Relaxed structures: InGaAs2

In InGaAs2, one As atom in 18 (next to 1 Ga and 3 In) was replaced by S, Se or Sn. All runs used one cell of 36 atoms, in which the atoms and the lattice relaxed.

S substituting for As (next to 1 Ga and 3 In) in InGaAs2 (P3m1), 1 in 18, relaxed in PBE (GPAW):
{"group": "R3m", "cell": {"a": 12.676, "c": 20.745}, "sites": [["As", "3a", 0, 0, 0.6198], ["As", "3a", 0, 0, 0.9537], ["As", "9b", 0.1098, 0.5549, 0.798], ["As", "9b", 0.1107, 0.2215, 0.4625], ["As", "9b", 0.111, 0.222, 0.7959], ["As", "18c", 0.0007, 0.3353, 0.6199], ["Ga", "3a", 0, 0, 0.1655], ["Ga", "3a", 0, 0, 0.4994], ["Ga", "3a", 0, 0, 0.8325], ["Ga", "18c", 0.0008, 0.3339, 0.499], ["In", "9b", 0.1083, 0.5541, 0.0004], ["In", "9b", 0.1103, 0.2207, 0.0021], ["In", "9b", 0.1108, 0.2215, 0.667], ["S", "3a", 0, 0, 0.2877]]}

Se substituting for As (next to 1 Ga and 3 In) in InGaAs2 (P3m1), 1 in 18, relaxed in PBE (GPAW):
{"group": "R3m", "cell": {"a": 12.705, "c": 20.803}, "sites": [["As", "3a", 0, 0, 0.6199], ["As", "3a", 0, 0, 0.9539], ["As", "9b", 0.109, 0.5545, 0.797], ["As", "9b", 0.1108, 0.5554, 0.13], ["As", "9b", 0.111, 0.2219, 0.796], ["As", "18c", 0.0002, 0.3319, 0.9532], ["Ga", "3a", 0, 0, 0.1612], ["Ga", "3a", 0, 0, 0.4993], ["Ga", "3a", 0, 0, 0.8328], ["Ga", "18c", 0.0008, 0.3341, 0.4992], ["In", "9b", 0.102, 0.551, 0.002], ["In", "9b", 0.1107, 0.2214, 0.0014], ["In", "9b", 0.1107, 0.2214, 0.6671], ["Se", "3a", 0, 0, 0.2875]]}

Sn substituting for As (next to 1 Ga and 3 In) in InGaAs2 (P3m1), 1 in 18, spin-polarized, relaxed in PBE (GPAW):
{"group": "R3m", "cell": {"a": 12.651, "c": 21.072}, "sites": [["As", "3a", 0, 0, 0.6207], ["As", "3a", 0, 0, 0.9531], ["As", "9b", 0.1089, 0.5545, 0.132], ["As", "9b", 0.1095, 0.5548, 0.7924], ["As", "9b", 0.1108, 0.5554, 0.4624], ["As", "18c", 0.0016, 0.3336, 0.2862], ["Ga", "3a", 0, 0, 0.1601], ["Ga", "3a", 0, 0, 0.501], ["Ga", "3a", 0, 0, 0.8337], ["Ga", "18c", 0.0002, 0.3316, 0.1669], ["In", "9b", 0.1052, 0.5526, 0.006], ["In", "9b", 0.1091, 0.5545, 0.6655], ["In", "9b", 0.1107, 0.5553, 0.3346], ["Sn", "3a", 0, 0, 0.2833]]}
